Monoclinic Ba3Mg3Au6Zn2Cd from first principles

This crystal was built from BaMgAu2Zn (I-4m2) by rearranging the Mg and Zn atoms into a pattern of space group C2, then replacing 33.3% of the Zn by Cd in an ordered pattern.

Method
We optimised the atoms and lattice with plane-wave r2SCAN in VASP, keeping the symmetry. For comparison we relaxed it with PBEsol (GPAW) and the machine-learned potential SevenNet-l3i5.

Computing times, on virtual CPUs of a shared Intel Xeon server
Method | k-points | One run
r2SCAN (VASP) | 6×5×6 | not given
r2SCAN (GPAW) | 6×5×6 | 35 min on 8 CPUs
PBEsol (GPAW) | 6×5×6 | 11 min on 8 CPUs
SevenNet-l3i5 | n/a | under 1 s on 1 CPU
One run is the wall time to compute the 15-atom cell from scratch, at fixed geometry with those k-points, plus any analysis of its bands, orbitals and charges, which differs between methods.

The density of states is a broadened average over interpolated bands, and can be 20% or more from the value at the Fermi level itself.

Structure
data_Ba3Mg3Au6Zn2Cd
_symmetry_space_group_name_H-M 'C2'
_symmetry_Int_Tables_number 5
_cell_length_a 6.299
_cell_length_b 18.759
_cell_length_c 6.953
_cell_angle_alpha 90
_cell_angle_beta 116.82
_cell_angle_gamma 90
loop_
_atom_site_label
_atom_site_fract_x
_atom_site_fract_y
_atom_site_fract_z
Mg1 0 0.0819 0.5
Mg2 0 0.4152 0.5
Cd1 0 0.7512 0.5
Mg3 0 0.5845 0.5
Zn1 0 0.9165 0.5
Zn2 0 0.2509 0.5
Ba1 0 0.9993 0
Ba2 0 0.3327 0
Ba3 0 0.668 0
Au1 0.1068 0.1653 0.2382
Au2 0.1227 0.4987 0.2431
Au3 0.1277 0.8359 0.2378

Properties
Formation energy (eV/atom): r2SCAN gives −0.606, PBEsol gives −0.540, SevenNet-l3i5 gives −0.584
Volume per atom (Å³): r2SCAN gives 24.44, PBEsol gives 23.80, SevenNet-l3i5 gives 25.62
Bulk modulus (GPa): SevenNet-l3i5 gives 42
Density of states within 0.4 eV of E_F (states/eV per atom): r2SCAN gives 0.45, PBEsol gives 0.47

It has no band gap in r2SCAN.

Stability
At 0 K, SevenNet-l3i5 finds no imaginary vibration in a supercell of 60 atoms. Its r2SCAN energy of mixing from BaMgAu2Zn and BaMgAu2Cd in the C2 structure is +5 meV/atom.